Tetragonal AgAuIn2Te4 from first principles

This crystal was derived from AgCuIn2Te4 (I-4) by replacing Cu by Au.

VASP relaxed the cell in r2SCAN, with PBE PAW potentials (Ag, In_d, Te, Au), a 520 eV cutoff, Gaussian smearing of 0.02 eV. That geometry also served for the hybrid HSE06 (VASP). A copy was also relaxed with PBEsol (VASP) and the machine-learned potential PET-OMat-S+D3(BJ).

Computing times, on virtual CPUs of a shared Intel Xeon server
Method | k-points | One run
r2SCAN (VASP) | 6×6×6 | not given
r2SCAN (GPAW) | 6×6×6 | 16 min on 8 CPUs
PBEsol (VASP) | 6×6×6 | not given
TASK (GPAW) | 6×6×6 | 9.4 min on 8 CPUs
r2SCAN0 (VASP) | 3×3×3 | not given
HSE06 (VASP) | 3×3×3 | not given
PET-OMat-S+D3(BJ) | n/a | under 1 s on 1 CPU
One run is the wall time to compute the 8-atom cell from scratch, at fixed geometry with those k-points, plus any analysis of its bands, orbitals and charges, which differs between methods. Semilocal runs correct the energies, forces and stresses of HSE06 (VASP) for a coarse k-mesh, and a single run's time leaves them out.

Spin-orbit coupling is left out of the properties listed below, though the crystal holds Te. The HSE06 k-mesh is coarse, which can put its gap about 0.1 eV off.

data_AgAuIn2Te4
_symmetry_space_group_name_H-M 'I-4'
_symmetry_Int_Tables_number 82
_cell_length_a 6.47
_cell_length_b 6.47
_cell_length_c 12.859
_cell_angle_alpha 90
_cell_angle_beta 90
_cell_angle_gamma 90
loop_
_atom_site_label
_atom_site_fract_x
_atom_site_fract_y
_atom_site_fract_z
Au1 0.5 0 0.25
Ag1 0 0 0
In1 0 0 0.5
In2 0 0.5 0.25
Te1 0.2583 0.2472 0.3738

In has 4 Te at 2.83 Å; Ag has 4 Te at 2.78 Å.

Band gap (eV): r2SCAN gives 0.06, HSE06 gives 0.48, PBEsol gives 0.00
Formation energy (eV/atom): r2SCAN gives −0.337, PBEsol gives −0.196, PET-OMat-S+D3(BJ) gives −0.171
Volume per atom (Å³): r2SCAN gives 33.65, PBEsol gives 32.78, PET-OMat-S+D3(BJ) gives 33.23

The r2SCAN gap is so narrow that the bands may be crossed or inverted. r2SCAN0 typically makes a semiconductor's gap 0.7 eV too wide. The hybrid r2SCAN0 in the program VASP disagrees on the band gap, giving 1.25 eV.

At 0 K, PET-OMat-S+D3(BJ) finds a vibration that is very soft or unstable.